Relaxed structures: Al2SbAs

Sheets with different numbers of (001) layers were taken from layered Al2SbAs, stacked as in the bulk. Each sheet stands free in vacuum, and its atoms and in-plane lattice relaxed.

Al2SbAs (P4mm), relaxed in PBE+D3(BJ) (VASP):
{"group": "P4mm", "cell": {"a": 4.115, "c": 5.474}, "sites": [["Al", "2c", 0, 0.5, 0.9875], ["As", "1a", 0, 0, 0.7062], ["Sb", "1b", 0.5, 0.5, 0.3188]]}

A sheet of Al2SbAs (P4mm), 1 layer, relaxed in PBE+D3(BJ) (VASP):
4
Lattice="4.066 0 0 0 4.066 0 0 0 16.3533" pbc="T T F"
As 0 0 6.483
Al 2.033 0 8.042
Al 0 2.033 8.042
Sb 2.033 2.033 9.867

A sheet of Al2SbAs (P4mm), 2 layers, relaxed in PBE+D3(BJ) (VASP):
8
Lattice="4.0808 0 0 0 4.0808 0 0 0 21.8307" pbc="T T F"
As 0 0 6.386
Al 2.04 0 7.937
Al 0 2.04 7.937
Sb 2.04 2.04 9.762
As 0 0 12.066
Al 2.04 0 13.622
Al 0 2.04 13.622
Sb 2.04 2.04 15.444

A sheet of Al2SbAs (P4mm), 3 layers, relaxed in PBE+D3(BJ) (VASP):
12
Lattice="4.0911 0 0 0 4.0911 0 0 0 27.308" pbc="T T F"
As 0 0 6.373
Al 2.046 0 7.921
Al 0 2.046 7.921
Sb 2.046 2.046 9.744
As 0 0 11.964
Al 2.046 0 13.517
Al 0 2.046 13.517
Sb 2.046 2.046 15.34
As 0 0 17.566
Al 2.046 0 19.117
Al 0 2.046 19.117
Sb 2.046 2.046 20.935

A sheet of Al2SbAs (P4mm), 4 layers, relaxed in PBE+D3(BJ) (VASP):
16
Lattice="4.0966 0 0 0 4.0966 0 0 0 32.7853" pbc="T T F"
As 0 0 6.373
Al 2.048 0 7.918
Al 0 2.048 7.918
Sb 2.048 2.048 9.74
As 0 0 11.939
Al 2.048 0 13.489
Al 0 2.048 13.489
Sb 2.048 2.048 15.314
As 0 0 17.464
Al 2.048 0 19.014
Al 0 2.048 19.014
Sb 2.048 2.048 20.833
As 0 0 23.056
Al 2.048 0 24.605
Al 0 2.048 24.605
Sb 2.048 2.048 26.42
